Relaxed structures: Nb2VCN2

In Nb2VCN2, every V atom was replaced by Al, Ta or W. Each began in the structure of Nb2VCN2, and the atoms and the lattice relaxed within its symmetry.

Nb2VCN2 (I4mm), spin-polarized, unstable to distortion according to a learned potential, relaxed in r2SCAN (VASP):
{"group": "I4mm", "cell": {"a": 3.118, "c": 12.973}, "sites": [["C", "2a", 0, 0, 0.3321], ["N", "2a", 0, 0, 0.0046], ["N", "2a", 0, 0, 0.6647], ["Nb", "2a", 0, 0, 0.5013], ["Nb", "2a", 0, 0, 0.827], ["V", "2a", 0, 0, 0.1703]]}

Nb2VCN2 (I4mm), spin-polarized, unstable to distortion according to a learned potential, relaxed in PBEsol (VASP):
{"group": "I4mm", "cell": {"a": 3.067, "c": 12.876}, "sites": [["C", "2a", 0, 0, 0.3298], ["N", "2a", 0, 0, 0.0051], ["N", "2a", 0, 0, 0.665], ["Nb", "2a", 0, 0, 0.499], ["Nb", "2a", 0, 0, 0.8286], ["V", "2a", 0, 0, 0.1725]]}

Nb2AlCN2 (I4mm), relaxed in PBEsol (VASP):
{"group": "I4mm", "cell": {"a": 3.044, "c": 13.115}, "sites": [["Al", "2a", 0, 0, 0.167], ["C", "2a", 0, 0, 0.3234], ["N", "2a", 0, 0, 0.0124], ["N", "2a", 0, 0, 0.6641], ["Nb", "2a", 0, 0, 0.495], ["Nb", "2a", 0, 0, 0.8381]]}

Nb2TaCN2 (I4mm), relaxed in PBEsol (VASP):
{"group": "I4mm", "cell": {"a": 3.113, "c": 13.252}, "sites": [["C", "2a", 0, 0, 0.3312], ["N", "2a", 0, 0, 0.0034], ["N", "2a", 0, 0, 0.6655], ["Nb", "2a", 0, 0, 0.4921], ["Nb", "2a", 0, 0, 0.8358], ["Ta", "2a", 0, 0, 0.172]]}

Nb2WCN2 (I4mm), unstable to distortion according to a learned potential, relaxed in PBEsol (VASP):
{"group": "I4mm", "cell": {"a": 3.098, "c": 13.144}, "sites": [["C", "2a", 0, 0, 0.3323], ["N", "2a", 0, 0, 0.0025], ["N", "2a", 0, 0, 0.6644], ["Nb", "2a", 0, 0, 0.4943], ["Nb", "2a", 0, 0, 0.8324], ["W", "2a", 0, 0, 0.1741]]}

Nb2TaCN2 (I4mm), held on the lattice of Nb2VCN2, relaxed in r2SCAN (VASP):
{"group": "I4mm", "cell": {"a": 3.118, "c": 12.972}, "sites": [["C", "2a", 0, 0, 0.3309], ["N", "2a", 0, 0, 0.0055], ["N", "2a", 0, 0, 0.664], ["Nb", "2a", 0, 0, 0.4906], ["Nb", "2a", 0, 0, 0.8359], ["Ta", "2a", 0, 0, 0.1732]]}

Nb2TaCN2 (I4mm), held on the lattice of Nb2VCN2, relaxed in PBEsol (VASP):
{"group": "I4mm", "cell": {"a": 3.067, "c": 12.876}, "sites": [["C", "2a", 0, 0, 0.3318], ["N", "2a", 0, 0, 0.0021], ["N", "2a", 0, 0, 0.6662], ["Nb", "2a", 0, 0, 0.4951], ["Nb", "2a", 0, 0, 0.8353], ["Ta", "2a", 0, 0, 0.1696]]}
